Relaxed structures: Rb2NiAs2

In Rb2NiAs2, one Ni atom in 6 was replaced by Co or Au. All runs used one cell of 30 atoms, in which the atoms and the lattice relaxed.

Rb2NiAs2 (C2/c), relaxed in r2SCAN:
{"group": "C2/c", "cell": {"a": 6.883, "b": 14.249, "c": 5.922, "beta": 90.0}, "sites": [["As", "8f", 0.1754, 0.0957, 0.25], ["Ni", "4a", 0, 0, 0], ["Rb", "4e", 0, 0.2086, 0.75], ["Rb", "4e", 0, 0.4076, 0.25]]}

Rb2NiAs2 (C2/c), relaxed in PBEsol:
{"group": "C2/c", "cell": {"a": 6.775, "b": 14.156, "c": 5.854, "beta": 90.01}, "sites": [["As", "8f", 0.1788, 0.0959, 0.25], ["Ni", "4a", 0, 0, 0], ["Rb", "4e", 0, 0.2081, 0.75], ["Rb", "4e", 0, 0.4081, 0.25]]}

Co substituting for Ni in Rb2NiAs2 (C2/c), 1 in 6, spin-polarized, relaxed in r2SCAN:
{"group": "P-1", "cell": {"a": 9.054, "b": 9.884, "c": 9.915, "alpha": 92.93, "beta": 97.11, "gamma": 96.94}, "sites": [["As", "2i", 0.034, 0.0423, 0.2409], ["As", "2i", 0.1315, 0.5984, 0.7872], ["As", "2i", 0.2011, 0.0751, 0.877], ["As", "2i", 0.2986, 0.62, 0.4308], ["As", "2i", 0.3659, 0.7151, 0.9048], ["As", "2i", 0.4673, 0.2626, 0.4531], ["Co", "1a", 0, 0, 0], ["Ni", "1h", 0.5, 0.5, 0.5], ["Ni", "2i", 0.1647, 0.8361, 0.8358], ["Ni", "2i", 0.3324, 0.6684, 0.6677], ["Rb", "2i", 0.0834, 0.3232, 0.5097], ["Rb", "2i", 0.0835, 0.7053, 0.1272], ["Rb", "2i", 0.2485, 0.3379, 0.159], ["Rb", "2i", 0.2511, 0.9602, 0.5429], ["Rb", "2i", 0.4149, 0.9911, 0.1735], ["Rb", "2i", 0.4184, 0.377, 0.792]]}

Co substituting for Ni in Rb2NiAs2 (C2/c), 1 in 6, spin-polarized, relaxed in PBEsol:
{"group": "P-1", "cell": {"a": 8.907, "b": 9.796, "c": 9.81, "alpha": 93.69, "beta": 96.96, "gamma": 96.88}, "sites": [["As", "2i", 0.0377, 0.0442, 0.2394], ["As", "2i", 0.1291, 0.5961, 0.7867], ["As", "2i", 0.2022, 0.0756, 0.8807], ["As", "2i", 0.2962, 0.6193, 0.4297], ["As", "2i", 0.3685, 0.7155, 0.9072], ["As", "2i", 0.4648, 0.261, 0.452], ["Co", "1a", 0, 0, 0], ["Ni", "1h", 0.5, 0.5, 0.5], ["Ni", "2i", 0.1635, 0.8354, 0.8384], ["Ni", "2i", 0.3321, 0.6699, 0.6683], ["Rb", "2i", 0.0834, 0.7061, 0.1274], ["Rb", "2i", 0.0837, 0.3246, 0.5077], ["Rb", "2i", 0.2489, 0.338, 0.1588], ["Rb", "2i", 0.2499, 0.9603, 0.5435], ["Rb", "2i", 0.4152, 0.9917, 0.1729], ["Rb", "2i", 0.4174, 0.3766, 0.7919]]}

Au substituting for Ni in Rb2NiAs2 (C2/c), 1 in 6, relaxed in r2SCAN:
{"group": "P-1", "cell": {"a": 9.091, "b": 9.899, "c": 9.997, "alpha": 92.84, "beta": 97.57, "gamma": 97.19}, "sites": [["As", "2i", 0.0244, 0.0381, 0.2636], ["As", "2i", 0.1306, 0.6013, 0.7845], ["As", "2i", 0.2143, 0.0783, 0.8643], ["As", "2i", 0.297, 0.617, 0.4322], ["As", "2i", 0.3644, 0.7168, 0.9031], ["As", "2i", 0.4682, 0.2639, 0.4528], ["Au", "1a", 0, 0, 0], ["Ni", "1h", 0.5, 0.5, 0.5], ["Ni", "2i", 0.1688, 0.8397, 0.824], ["Ni", "2i", 0.3323, 0.6677, 0.6675], ["Rb", "2i", 0.0813, 0.3189, 0.5163], ["Rb", "2i", 0.0842, 0.701, 0.1276], ["Rb", "2i", 0.2438, 0.3292, 0.1646], ["Rb", "2i", 0.2627, 0.9614, 0.5376], ["Rb", "2i", 0.4105, 0.9933, 0.1714], ["Rb", "2i", 0.4245, 0.3815, 0.7923]]}

Au substituting for Ni in Rb2NiAs2 (C2/c), 1 in 6, relaxed in PBEsol:
{"group": "P-1", "cell": {"a": 9.013, "b": 9.806, "c": 9.883, "alpha": 93.17, "beta": 97.38, "gamma": 97.13}, "sites": [["As", "2i", 0.0258, 0.04, 0.2633], ["As", "2i", 0.13, 0.6005, 0.7829], ["As", "2i", 0.2154, 0.079, 0.867], ["As", "2i", 0.2957, 0.616, 0.4314], ["As", "2i", 0.3666, 0.719, 0.905], ["As", "2i", 0.4652, 0.2623, 0.4522], ["Au", "1a", 0, 0, 0], ["Ni", "1h", 0.5, 0.5, 0.5], ["Ni", "2i", 0.1692, 0.8399, 0.8246], ["Ni", "2i", 0.3344, 0.6687, 0.6681], ["Rb", "2i", 0.0811, 0.3212, 0.5148], ["Rb", "2i", 0.0843, 0.6999, 0.1277], ["Rb", "2i", 0.2443, 0.3312, 0.1655], ["Rb", "2i", 0.2629, 0.9602, 0.5376], ["Rb", "2i", 0.411, 0.9935, 0.1726], ["Rb", "2i", 0.4237, 0.3818, 0.7919]]}
